Relaxed structures: LaAuSi

In LaAuSi, one La atom in 8 was replaced by K, Sr or Y. All runs used one cell of 24 atoms, in which the atoms and the lattice relaxed.

LaAuSi (P-6m2), relaxed in SOGGA (VASP):
{"group": "P-6m2", "cell": {"a": 4.297, "c": 4.19}, "sites": [["Au", "1b", 0, 0, 0.5], ["La", "1c", "1/3", "2/3", 0], ["Si", "1f", "2/3", "1/3", 0.5]]}

K substituting for La in LaAuSi (P-6m2), 1 in 8, relaxed in r2SCAN (VASP):
{"group": "P-6m2", "cell": {"a": 8.639, "c": 8.76}, "sites": [["Au", "2h", "1/3", "2/3", 0.2526], ["Au", "6n", 0.3317, 0.1659, 0.2511], ["K", "1a", 0, 0, 0], ["La", "1b", 0, 0, 0.5], ["La", "3j", 0.0012, 0.5006, 0], ["La", "3k", 0.5018, 0.0036, 0.5], ["Si", "2i", "2/3", "1/3", 0.2398], ["Si", "6n", 0.1681, 0.3363, 0.2609]]}

K substituting for La in LaAuSi (P-6m2), 1 in 8, relaxed in PBEsol (VASP):
{"group": "P-6m2", "cell": {"a": 8.579, "c": 8.596}, "sites": [["Au", "2h", "1/3", "2/3", 0.2522], ["Au", "6n", 0.3319, 0.166, 0.2507], ["K", "1a", 0, 0, 0], ["La", "1b", 0, 0, 0.5], ["La", "3j", 0.0019, 0.5009, 0], ["La", "3k", 0.5027, 0.0054, 0.5], ["Si", "2i", "2/3", "1/3", 0.237], ["Si", "6n", 0.168, 0.336, 0.2634]]}

K substituting for La in LaAuSi (P-6m2), 1 in 8, relaxed in SOGGA (VASP):
{"group": "P-6m2", "cell": {"a": 8.558, "c": 8.529}, "sites": [["Au", "2h", "1/3", "2/3", 0.2528], ["Au", "6n", 0.3318, 0.1659, 0.2504], ["K", "1a", 0, 0, 0], ["La", "1b", 0, 0, 0.5], ["La", "3j", 0.0024, 0.5012, 0], ["La", "3k", 0.5032, 0.0064, 0.5], ["Si", "2i", "2/3", "1/3", 0.2358], ["Si", "6n", 0.168, 0.336, 0.2641]]}

Sr substituting for La in LaAuSi (P-6m2), 1 in 8, relaxed in r2SCAN (VASP):
{"group": "P-6m2", "cell": {"a": 8.654, "c": 8.705}, "sites": [["Au", "2h", "1/3", "2/3", 0.2511], ["Au", "6n", 0.3323, 0.1662, 0.2491], ["La", "1b", 0, 0, 0.5], ["La", "3j", 0.0016, 0.5008, 0], ["La", "3k", 0.5013, 0.0026, 0.5], ["Si", "2i", "2/3", "1/3", 0.243], ["Si", "6n", 0.1673, 0.3347, 0.2573], ["Sr", "1a", 0, 0, 0]]}

Sr substituting for La in LaAuSi (P-6m2), 1 in 8, relaxed in PBEsol (VASP):
{"group": "P-6m2", "cell": {"a": 8.594, "c": 8.544}, "sites": [["Au", "2h", "1/3", "2/3", 0.251], ["Au", "6n", 0.3324, 0.1662, 0.2482], ["La", "1b", 0, 0, 0.5], ["La", "3j", 0.0023, 0.5012, 0], ["La", "3k", 0.5021, 0.0043, 0.5], ["Si", "2i", "2/3", "1/3", 0.2405], ["Si", "6n", 0.1674, 0.3348, 0.2599], ["Sr", "1a", 0, 0, 0]]}

Sr substituting for La in LaAuSi (P-6m2), 1 in 8, relaxed in SOGGA (VASP):
{"group": "P-6m2", "cell": {"a": 8.571, "c": 8.479}, "sites": [["Au", "2h", "1/3", "2/3", 0.2518], ["Au", "6n", 0.3324, 0.1662, 0.2481], ["La", "1b", 0, 0, 0.5], ["La", "3j", 0.0028, 0.5014, 0], ["La", "3k", 0.5025, 0.005, 0.5], ["Si", "2i", "2/3", "1/3", 0.2391], ["Si", "6n", 0.1674, 0.3348, 0.2603], ["Sr", "1a", 0, 0, 0]]}

Y substituting for La in LaAuSi (P-6m2), 1 in 8, relaxed in r2SCAN (VASP):
{"group": "P-6m2", "cell": {"a": 8.645, "c": 8.56}, "sites": [["Au", "2h", "1/3", "2/3", 0.2464], ["Au", "6n", 0.3305, 0.1652, 0.2423], ["La", "1b", 0, 0, 0.5], ["La", "3j", 0.5004, 0.0009, 0], ["La", "3k", 0.501, 0.002, 0.5], ["Si", "2i", "2/3", "1/3", 0.2533], ["Si", "6n", 0.1656, 0.3312, 0.2491], ["Y", "1a", 0, 0, 0]]}

Y substituting for La in LaAuSi (P-6m2), 1 in 8, relaxed in PBEsol (VASP):
{"group": "P-6m2", "cell": {"a": 8.593, "c": 8.382}, "sites": [["Au", "2h", "1/3", "2/3", 0.2461], ["Au", "6n", 0.3308, 0.1654, 0.2409], ["La", "1b", 0, 0, 0.5], ["La", "3j", 0, 0.5, 0], ["La", "3k", 0.5009, 0.0019, 0.5], ["Si", "2i", "2/3", "1/3", 0.2546], ["Si", "6n", 0.1657, 0.3313, 0.2502], ["Y", "1a", 0, 0, 0]]}

Y substituting for La in LaAuSi (P-6m2), 1 in 8, relaxed in SOGGA (VASP):
{"group": "P-6m2", "cell": {"a": 8.577, "c": 8.308}, "sites": [["Au", "2h", "1/3", "2/3", 0.2458], ["Au", "6n", 0.3309, 0.1655, 0.2411], ["La", "1b", 0, 0, 0.5], ["La", "3j", 0.5001, 0.0002, 0], ["La", "3k", 0.5007, 0.0015, 0.5], ["Si", "2i", "2/3", "1/3", 0.2547], ["Si", "6n", 0.1657, 0.3314, 0.2502], ["Y", "1a", 0, 0, 0]]}
